Relaxed structures: Y2ScInN4

Biaxial strain was applied to Y2ScInN4 in the (110) plane. Positive strain is tensile. Indices refer to the conventional cell of the ordered crystal (I4/mmm). On the tetragonal axes of the simpler crystal in which In and Sc aren't told apart, (110) is of the type {100}. The atoms and the rest of the lattice relaxed, so that the only stress is the imposed one.

Y2ScInN4 (I4/mmm), -2% biaxial strain in the (110) plane, relaxed in PBE:
{"group": "Fmmm", "cell": {"a": 6.608, "b": 6.821, "c": 9.397}, "sites": [["In", "4a", 0, 0, 0], ["N", "8e", 0.25, 0.25, 0], ["N", "8i", 0, 0, 0.2648], ["Sc", "4b", 0, 0, 0.5], ["Y", "8f", 0.25, 0.25, 0.25]]}

Y2ScInN4 (I4/mmm), -1% biaxial strain in the (110) plane, relaxed in PBE:
{"group": "Fmmm", "cell": {"a": 6.675, "b": 6.781, "c": 9.493}, "sites": [["In", "4a", 0, 0, 0], ["N", "8e", 0.25, 0.25, 0], ["N", "8i", 0, 0, 0.2656], ["Sc", "4b", 0, 0, 0.5], ["Y", "8f", 0.25, 0.25, 0.25]]}

Y2ScInN4 (I4/mmm), +1% biaxial strain in the (110) plane, relaxed in PBE:
{"group": "Fmmm", "cell": {"a": 6.708, "b": 6.81, "c": 9.685}, "sites": [["In", "4a", 0, 0, 0], ["N", "8e", 0.25, 0.25, 0], ["N", "8i", 0, 0, 0.2673], ["Sc", "4b", 0, 0, 0.5], ["Y", "8f", 0.25, 0.25, 0.25]]}

Y2ScInN4 (I4/mmm), +2% biaxial strain in the (110) plane, relaxed in PBE:
{"group": "Fmmm", "cell": {"a": 6.676, "b": 6.878, "c": 9.781}, "sites": [["In", "4a", 0, 0, 0], ["N", "8e", 0.25, 0.25, 0], ["N", "8i", 0, 0, 0.2682], ["Sc", "4b", 0, 0, 0.5], ["Y", "8f", 0.25, 0.25, 0.25]]}

Y2ScInN4 (I4/mmm), +2% biaxial strain in the (110) plane, other dimensions held, relaxed in PBE:
{"group": "Fmmm", "cell": {"a": 6.743, "b": 6.878, "c": 9.781}, "sites": [["In", "4a", 0, 0, 0], ["N", "8e", 0.25, 0.25, 0], ["N", "8i", 0, 0, 0.2679], ["Sc", "4b", 0, 0, 0.5], ["Y", "8f", 0.25, 0.25, 0.25]]}
